Relaxed structures: Fe5Co2PtNi2

In Fe5Co2PtNi2, every Co atom was replaced by Mn or Pd. Each began in the structure of Fe5Co2PtNi2, and the atoms and the lattice relaxed within its symmetry.

Fe5Co2PtNi2 (P4mm), spin-polarized, relaxed in r2SCAN:
{"group": "P4mm", "cell": {"a": 2.727, "c": 16.084}, "sites": [["Co", "1b", 0.5, 0.5, 0.5162], ["Co", "1b", 0.5, 0.5, 0.7002], ["Fe", "1a", 0, 0, 0.1903], ["Fe", "1a", 0, 0, 0.4216], ["Fe", "1a", 0, 0, 0.6075], ["Fe", "1a", 0, 0, 0.7923], ["Fe", "1a", 0, 0, 0.9895], ["Ni", "1b", 0.5, 0.5, 0.0873], ["Ni", "1b", 0.5, 0.5, 0.8878], ["Pt", "1b", 0.5, 0.5, 0.3073]]}

Fe5Pd2PtNi2 (P4mm), held on the lattice of Fe5Co2PtNi2, spin-polarized, relaxed in r2SCAN:
{"group": "P4mm", "cell": {"a": 2.727, "c": 16.076}, "sites": [["Fe", "1a", 0, 0, 0.1775], ["Fe", "1a", 0, 0, 0.3941], ["Fe", "1a", 0, 0, 0.6081], ["Fe", "1a", 0, 0, 0.8214], ["Fe", "1a", 0, 0, 0.9991], ["Ni", "1b", 0.5, 0.5, 0.0833], ["Ni", "1b", 0.5, 0.5, 0.9144], ["Pd", "1b", 0.5, 0.5, 0.5017], ["Pd", "1b", 0.5, 0.5, 0.715], ["Pt", "1b", 0.5, 0.5, 0.2854]]}

Fe5Pd2PtNi2 (P4mm), held on the lattice of Fe5Co2PtNi2, spin-polarized, relaxed in PBEsol:
{"group": "P4mm", "cell": {"a": 2.63, "c": 16.561}, "sites": [["Fe", "1a", 0, 0, 0.1806], ["Fe", "1a", 0, 0, 0.3953], ["Fe", "1a", 0, 0, 0.6069], ["Fe", "1a", 0, 0, 0.8182], ["Fe", "1a", 0, 0, 0.9991], ["Ni", "1b", 0.5, 0.5, 0.0888], ["Ni", "1b", 0.5, 0.5, 0.9092], ["Pd", "1b", 0.5, 0.5, 0.5014], ["Pd", "1b", 0.5, 0.5, 0.7126], ["Pt", "1b", 0.5, 0.5, 0.2879]]}
